Relaxed structures: Cd5HgS3Se3

One point defect at a time was put into Cd5HgS3Se3: S vacancy (site 3 of 3); Cd interstitial. The perfect cell has 36 atoms. Its lattice was held, and the atoms relaxed.

Cd5HgS3Se3 (P3m1), relaxed in r2SCAN (VASP):
{"group": "P3m1", "cell": {"a": 4.26, "c": 20.838}, "sites": [["Cd", "1a", 0, 0, 0.1628], ["Cd", "1a", 0, 0, 0.8304], ["Cd", "1c", "2/3", "1/3", 0.0036], ["Cd", "1c", "2/3", "1/3", 0.3359], ["Cd", "1c", "2/3", "1/3", 0.6711], ["Hg", "1a", 0, 0, 0.4973], ["S", "1c", "2/3", "1/3", 0.126], ["S", "1c", "2/3", "1/3", 0.4584], ["S", "1c", "2/3", "1/3", 0.7936], ["Se", "1a", 0, 0, 0.2906], ["Se", "1a", 0, 0, 0.626], ["Se", "1a", 0, 0, 0.9582]]}

Cd5HgS3Se3 (P3m1), relaxed in PBEsol (VASP):
{"group": "P3m1", "cell": {"a": 4.223, "c": 20.679}, "sites": [["Cd", "1a", 0, 0, 0.1697], ["Cd", "1a", 0, 0, 0.8372], ["Cd", "1b", "1/3", "2/3", 0.3287], ["Cd", "1b", "1/3", "2/3", 0.6638], ["Cd", "1b", "1/3", "2/3", 0.9962], ["Hg", "1a", 0, 0, 0.5029], ["S", "1b", "1/3", "2/3", 0.2064], ["S", "1b", "1/3", "2/3", 0.5415], ["S", "1b", "1/3", "2/3", 0.8739], ["Se", "1a", 0, 0, 0.0419], ["Se", "1a", 0, 0, 0.3743], ["Se", "1a", 0, 0, 0.7094]]}

A neutral S vacancy (site 3 of 3) in Cd5HgS3Se3 (P3m1), 36-atom cell, relaxed in r2SCAN (VASP):
{"group": "P31m", "cell": {"a": 7.378, "c": 20.838}, "sites": [["Cd", "1a", 0, 0, 0.2888], ["Cd", "1a", 0, 0, 0.666], ["Cd", "1a", 0, 0, 0.9962], ["Cd", "2b", "1/3", "2/3", 0.005], ["Cd", "2b", "1/3", "2/3", 0.3339], ["Cd", "2b", "1/3", "2/3", 0.659], ["Cd", "3c", 0, 0.6621, 0.8384], ["Cd", "3c", 0, 0.686, 0.1795], ["Hg", "3c", 0, 0.6745, 0.4956], ["S", "1a", 0, 0, 0.5425], ["S", "1a", 0, 0, 0.8744], ["S", "2b", "1/3", "2/3", 0.2092], ["S", "2b", "1/3", "2/3", 0.5355], ["S", "2b", "1/3", "2/3", 0.8807], ["Se", "3c", 0, 0.6624, 0.7095], ["Se", "3c", 0, 0.6744, 0.0502], ["Se", "3c", 0, 0.6912, 0.3659]]}

A neutral S vacancy (site 3 of 3) in Cd5HgS3Se3 (P3m1), 36-atom cell, relaxed in PBEsol (VASP):
{"group": "P31m", "cell": {"a": 7.314, "c": 20.679}, "sites": [["Cd", "1a", 0, 0, 0.2883], ["Cd", "1a", 0, 0, 0.6659], ["Cd", "1a", 0, 0, 0.9959], ["Cd", "2b", "1/3", "2/3", 0.0053], ["Cd", "2b", "1/3", "2/3", 0.3332], ["Cd", "2b", "1/3", "2/3", 0.6586], ["Cd", "3c", 0, 0.6617, 0.8386], ["Cd", "3c", 0, 0.6884, 0.1802], ["Hg", "3c", 0, 0.6745, 0.4956], ["S", "1a", 0, 0, 0.5423], ["S", "1a", 0, 0, 0.8742], ["S", "2b", "1/3", "2/3", 0.209], ["S", "2b", "1/3", "2/3", 0.535], ["S", "2b", "1/3", "2/3", 0.881], ["Se", "3c", 0, 0.6621, 0.7095], ["Se", "3c", 0, 0.6751, 0.0507], ["Se", "3c", 0, 0.6923, 0.3657]]}

A neutral Cd interstitial in Cd5HgS3Se3 (P3m1), 36-atom cell, relaxed in r2SCAN (VASP):
37
Lattice="6.3896 3.689 0 0 -7.3781 0 0 0 -20.8383" pbc="T T T"
Cd 4.218 -2.522 -20.714
Cd 2.083 1.172 -20.727
Cd 6.344 1.178 -20.737
S 1.996 -6.199 -18.192
S 4.178 -2.513 -18.189
S 6.275 1.232 -18.204
Cd 2.02 -3.717 -17.484
Cd 4.159 -0.034 -17.473
Cd 6.278 -3.722 -17.283
Se 1.811 -3.695 -14.865
Se 4.024 -0.116 -14.85
Se 6.133 -3.688 -14.593
Cd 1.98 -6.14 -13.861
Cd 6.05 1.158 -13.774
Cd 3.845 -2.531 -13.7
S 3.45 -5.244 -11.92
S 0.133 -3.182 -11.317
Hg 6.185 -2.193 -11.295
S 3.326 -1.639 -11.287
Cd 0.939 -0.842 -10.74
Hg 2.493 -3.852 -10.136
Hg 4.188 0.577 -10.132
Se 0.18 -0.171 -8.017
Se 2.222 -3.839 -7.592
Se 4.367 -0.077 -7.646
Cd 4.485 -2.645 -6.929
Cd 0.1 -2.452 -6.753
Cd 2.137 1.017 -6.732
S 4.341 -2.541 -4.361
S 0.061 -2.531 -4.232
S 2.173 1.14 -4.217
Cd 2.22 -3.752 -3.507
Cd 0.031 -0.071 -3.458
Cd 4.32 -0.106 -3.498
Se 2.094 -3.744 -0.853
Se 4.217 -0.067 -0.847
Se 6.343 3.636 -0.835

A neutral Cd interstitial in Cd5HgS3Se3 (P3m1), 36-atom cell, relaxed in PBEsol (VASP):
37
Lattice="6.3339 3.6569 0 0 -7.3138 0 0 0 -20.6787" pbc="T T T"
Cd 2.061 1.163 -20.566
Cd 6.282 1.164 -20.571
Cd 4.171 -2.498 -20.548
S 6.219 1.213 -18.056
S 1.978 -6.147 -18.048
S 4.135 -2.493 -18.041
Cd 2.001 -3.691 -17.334
Cd 4.119 -0.037 -17.327
Cd 6.222 -3.694 -17.158
Se 1.779 -3.674 -14.732
Se 3.97 -0.125 -14.72
Se 6.068 -3.666 -14.487
Cd 1.937 -6.102 -13.725
Cd 5.98 1.145 -13.652
Cd 3.808 -2.525 -13.585
S 3.46 -5.204 -11.862
Hg 6.128 -2.173 -11.258
S 0.16 -3.154 -11.22
S 3.362 -1.666 -11.17
Cd 0.994 -0.816 -10.688
Hg 2.468 -3.869 -10.063
Hg 4.175 0.571 -10.055
Se 0.179 -0.145 -7.998
Se 4.322 -0.053 -7.575
Se 2.197 -3.796 -7.532
Cd 4.447 -2.608 -6.888
Cd 0.099 -2.395 -6.711
Cd 2.1 1.02 -6.672
S 4.299 -2.511 -4.337
S 0.056 -2.496 -4.207
S 2.145 1.137 -4.178
Cd 2.195 -3.708 -3.488
Cd 4.28 -0.098 -3.48
Cd 0.021 -0.062 -3.43
Se 2.07 -3.711 -0.851
Se 4.176 -0.067 -0.845
Se 6.281 3.604 -0.823
